Crystal record: Lu2IrCoC2 (Pmmm)

The starting structure is that of LuCoC (P4_2/mmc), with half of the Co replaced by Ir in one ordered arrangement.

Method
Structure relaxed by PBEsol in the program VASP. Relaxed separately: the machine-learned potential MACE-MPA-0.

Computing times, on virtual CPUs of a shared server
Method | k-points | One run
PBEsol (VASP) | 11×11×6 | 3 min on 2 CPUs
r2SCAN (VASP) | 11×11×6 | 6.7 min on 4 CPUs
MACE-MPA-0 | n/a | under 1 s on 1 CPU
One run is the wall time to compute the 6-atom cell from scratch, at fixed geometry with those k-points, plus any analysis of its bands, orbitals and charges, which differs between methods.

A machine-learned potential finds that this structure, once disturbed, distorts and gains at least 18 meV per atom. The density of states is a broadened average over interpolated bands, and can be 20% or more from the value at the Fermi level itself. The properties listed below are for a state with no moment on Co. The formation energy's elemental references include diamond-cubic C.

Properties
Property | PBEsol | MACE-MPA-0
Formation energy (eV/atom) | −0.455 | −0.481
Volume per atom (Å³) | 14.47 | 14.91
Bulk modulus (GPa) | n/a | 158
Density of states at E_F (states/eV per atom) | 0.49 | n/a

It has no band gap in PBEsol, and the states at the Fermi level are mainly Co d and Ir d. In GPAW, PBEsol gives a formation energy of −0.405 eV/atom.

Stability
At 0 K, MACE-MPA-0 finds it unstable, with imaginary vibration in a supercell of 48 atoms (down to 33i cm⁻¹).

Structure
{"space_group": "Pmmm (No. 47)", "abc_angstrom": [3.563, 3.789, 6.431], "angles": [90, 90, 90], "sites": [["C", "1d", 0.5, 0, 0.5], ["C", "1e", 0, 0.5, 0], ["Co", "1f", 0.5, 0.5, 0], ["Lu", "2q", 0, 0, 0.2446], ["Ir", "1h", 0.5, 0.5, 0.5]]}